Relaxed structures: Ru3Ni2Cu

In Ru3Ni2Cu, a fraction x of the Ru atoms was replaced by Fe. Every composition used one cell of 6 atoms with 3 of these sites, and the atoms and the lattice relaxed.

Ru3Ni2Cu (C2), relaxed in r2SCAN:
{"group": "C2", "cell": {"a": 4.489, "b": 7.748, "c": 4.472, "beta": 108.92}, "sites": [["Cu", "2b", 0, 0.5031, 0.5], ["Ni", "2a", 0, 0.997, 0], ["Ni", "2b", 0, 0.8345, 0.5], ["Ru", "2a", 0, 0.3303, 0], ["Ru", "2a", 0, 0.6664, 0], ["Ru", "2b", 0, 0.1688, 0.5]]}

FeRu2Ni2Cu (C2), spin-polarized, not the ground state, relaxed in r2SCAN (doubtful):
{"group": "C2", "cell": {"a": 4.499, "b": 7.735, "c": 4.516, "beta": 111.4}, "sites": [["Cu", "2b", 0, 0.4939, 0.5], ["Fe", "2a", 0, 0.3408, 0], ["Ni", "2a", 0, 0.004, 0], ["Ni", "2b", 0, 0.8287, 0.5], ["Ru", "2a", 0, 0.6767, 0], ["Ru", "2b", 0, 0.1558, 0.5]]}

Fe2RuNi2Cu (C2), spin-polarized, relaxed in r2SCAN (doubtful):
{"group": "C2", "cell": {"a": 4.324, "b": 7.727, "c": 4.347, "beta": 103.31}, "sites": [["Cu", "2b", 0, 0.5015, 0.5], ["Fe", "2a", 0, 0.6706, 0], ["Fe", "2b", 0, 0.164, 0.5], ["Ni", "2a", 0, 0.0006, 0], ["Ni", "2b", 0, 0.8308, 0.5], ["Ru", "2a", 0, 0.3325, 0]]}

Fe3Ni2Cu (C2), spin-polarized, relaxed in r2SCAN:
{"group": "C2", "cell": {"a": 4.344, "b": 7.653, "c": 4.413, "beta": 111.14}, "sites": [["Cu", "2b", 0, 0.4978, 0.5], ["Fe", "2a", 0, 0.3361, 0], ["Fe", "2a", 0, 0.6718, 0], ["Fe", "2b", 0, 0.1612, 0.5], ["Ni", "2a", 0, 0.0005, 0], ["Ni", "2b", 0, 0.8325, 0.5]]}
